Relaxed structures: Ba4GaO

Films of Ba4GaO were cut with (100) or (110) faces. Each has the bulk's composition, and bare surfaces. Indices refer to the conventional cell of the ordered crystal (Pmn21). The in-plane lattice was held at the bulk's, and all atoms relaxed.

The (100) surface of Ba4GaO (Pmn21), 10.6 Å film, relaxed in r2SCAN:
12
Lattice="7.7452 0 0 0 5.7358 0 0 0 22.289" pbc="T T F"
Ba 5.11 5.642 6.585
O 6.856 5.64 8.221
Ga 3.65 2.774 8.45
Ba 6.933 2.775 8.577
Ba 1.615 5.642 8.571
Ba 5.343 5.642 10.526
Ba 2.403 2.774 11.763
Ba 6.13 2.774 13.718
Ba 0.813 5.643 13.712
Ga 4.095 5.642 13.839
O 0.889 2.772 14.068
Ba 2.636 2.774 15.704

The (100) surface of Ba4GaO (Pmn21), 10.6 Å film, relaxed in PBEsol:
12
Lattice="7.6013 0 0 0 5.6452 0 0 0 22.289" pbc="T T F"
Ba 5.05 5.552 6.654
O 6.758 5.549 8.288
Ga 3.608 2.731 8.498
Ba 6.833 2.732 8.669
Ba 1.624 5.553 8.673
Ba 5.24 5.554 10.547
Ba 2.361 2.731 11.742
Ba 5.977 2.73 13.616
Ba 0.768 5.555 13.62
Ga 3.994 5.553 13.791
O 0.843 2.726 14.001
Ba 2.552 2.73 15.635

The (110) surface of Ba4GaO (Pmn21), 12.4 Å film, relaxed in r2SCAN:
24
Lattice="13.4238 0 0 0 5.7358 0 0 0 24.9766" pbc="T T F"
Ba 3.272 2.774 6.744
Ba 12.979 5.642 7.642
Ga 11.026 2.774 8.152
O 5.121 2.774 8.262
Ba 5.094 5.642 8.517
Ba 7.712 2.774 8.692
Ba 13.258 2.774 10.211
O 12.996 5.642 10.175
Ba 10.441 5.642 10.411
Ba 4.385 2.774 10.903
Ga 6.847 5.642 11.18
Ba 1.334 5.642 11.943
Ba 7.82 2.774 13.034
Ga 2.307 2.774 13.796
Ba 4.768 5.642 14.074
Ba 12.136 2.774 14.566
O 9.581 2.774 14.802
Ba 9.319 5.642 14.765
Ba 1.442 5.642 16.285
Ba 4.06 2.774 16.459
O 4.032 5.642 16.714
Ga 11.551 5.642 16.825
Ba 9.599 2.774 17.334
Ba 5.882 5.642 18.233

The (110) surface of Ba4GaO (Pmn21), 12.4 Å film, relaxed in PBEsol:
24
Lattice="13.0791 0 0 0 5.6452 0 0 0 24.9766" pbc="T T F"
Ba 3.055 2.73 6.851
Ba 12.659 5.553 7.737
Ga 10.754 2.73 8.194
O 4.923 2.73 8.299
Ba 4.832 5.553 8.591
Ba 7.468 2.73 8.684
O 12.676 5.553 10.233
Ba 12.943 2.73 10.264
Ba 10.161 5.553 10.482
Ba 4.252 2.73 10.938
Ga 6.63 5.553 11.171
Ba 1.337 5.553 11.983
Ba 7.582 2.73 12.994
Ga 2.288 2.73 13.806
Ba 4.666 5.553 14.039
Ba 11.837 2.73 14.495
O 9.322 2.73 14.743
Ba 9.054 5.553 14.713
Ba 1.451 5.553 16.293
Ba 4.086 2.73 16.386
O 3.995 5.553 16.678
Ga 11.243 5.553 16.783
Ba 9.338 2.73 17.239
Ba 5.864 5.553 18.126
